Crystal record: Na2NiC2O6 (R-3)

The starting structure is that of Na2MgC2O6 (R-3), with Mg replaced by Ni.

Method
VASP relaxed the atoms and the lattice in PBE+U, with PBE PAW potentials (C, O, Na_pv, Ni_pv), a 520 eV cutoff, Gaussian smearing of 0.05 eV, U = 6.2 eV on Ni d and 5×4×3 k-points along the computed cell's own vectors. r2SCAN was run once at that geometry, with no U, from the same starting spins. The spins are collinear and spin–orbit coupling is left out, so no moment has an orbital part. An atom's moment is the part within a sphere round it, so the atoms' moments needn't add up to the cell's. In a test, such moments on V to Ni lay typically 0.2 to 0.4 μB from measured ordered moments. In a test, a search of spin orders like the one below ended with antiparallel spins for three in four known antiferromagnets, and with parallel ones for seven in eight ferromagnets.

Computing times, on virtual CPUs of a shared Intel Xeon server
Method | k-points | Work | Runs | Total CPU time
PBE+U (VASP) | 5×4×3 | 1 cell of 22 atoms, relaxed | 7 | 2.1 h
r2SCAN (VASP) | 5×4×3 | 1 cell of 22 atoms, fixed geometry | 1 | 67 min
A total includes any relaxation, mostly from another method's geometry, and further runs for band edges, spin states, other properties or references, whose cells and meshes can differ.

The PBE+U formation energy is against the pure elements, each relaxed by the same method but with no U on Ni. It includes the fitted corrections of Wang et al. (2021) that the Materials Project uses: −0.687 eV for each O and −2.541 eV for each Ni. In a test on known compounds, such values lay typically 0.05 eV per atom from measured enthalpies, and over 0.18 in one case of ten. It doesn't show whether the crystal is stable against other compounds.

Structure
The crystal is trigonal (R-3). Its 22-atom cell in JSON:
{"lattice_angstrom": [[-2.4797, -4.295, 0.0], [2.4797, -1.4317, -5.4957], [4.9595, -2.8634, 5.4957]], "species": ["C", "C", "C", "C", "O", "O", "O", "O", "O", "O", "O", "O", "O", "O", "O", "O", "Na", "Na", "Na", "Na", "Ni", "Ni"], "fractional": [[0.5, 0.6842, 0.9079], [0.5, 0.3158, 0.0921], [0.0, 0.1842, 0.4079], [0.0, 0.8158, 0.5921], [0.4188, 0.4637, 0.2341], [0.7566, 0.2884, 0.0588], [0.3247, 0.2071, 0.9775], [0.5812, 0.5363, 0.7659], [0.6753, 0.7929, 0.0225], [0.2434, 0.7116, 0.9412], [0.9188, 0.9637, 0.7341], [0.2566, 0.7884, 0.5588], [0.8247, 0.7071, 0.4775], [0.0812, 0.0363, 0.2659], [0.1753, 0.2929, 0.5225], [0.7434, 0.2116, 0.4412], [0.0, 0.3921, 0.804], [0.0, 0.6079, 0.196], [0.5, 0.8921, 0.304], [0.5, 0.1079, 0.696], [0.0, 0.0, 0.0], [0.5, 0.5, 0.5]]}

Spin moments in μB, in the same order of atoms:
PBE+U: 0.00 0.00 0.00 0.00 −0.01 0.02 0.02 −0.01 0.02 0.02 0.01 −0.02 −0.02 0.01 −0.02 −0.02 0.00 0.00 0.00 0.00 1.81 −1.81
r2SCAN: 0.00 0.00 0.00 0.00 −0.02 0.04 0.03 −0.02 0.03 0.04 0.02 −0.04 −0.03 0.02 −0.03 −0.04 0.00 0.00 0.00 0.00 1.72 −1.72

Results
Net spin moment of the 22-atom cell: PBE+U gives 0.00 μB, r2SCAN gives 0.00 μB
Formation energy: PBE+U gives −1.893 eV/atom
Volume: PBE+U gives 10.64 Å³ per atom

In PBE+U the state given has antiparallel spins that cancel, and a gap at the computed k-points. Its spins started with sizes of 3 μB on Ni. The cell was doubled to hold this order. The crystal was first relaxed from a start with parallel spins, and two other patterns of signs were then tried at that geometry. The lower lay 1 meV per atom of Ni below the first state, so it was relaxed in its turn and is the one given. The first had parallel spins, with a net moment of 4.00 μB for this cell. So small a difference leaves the true order open. The relaxation kept the symmetry of the atoms and their starting spins. Any distortions of under 0.02 Å were then averaged out.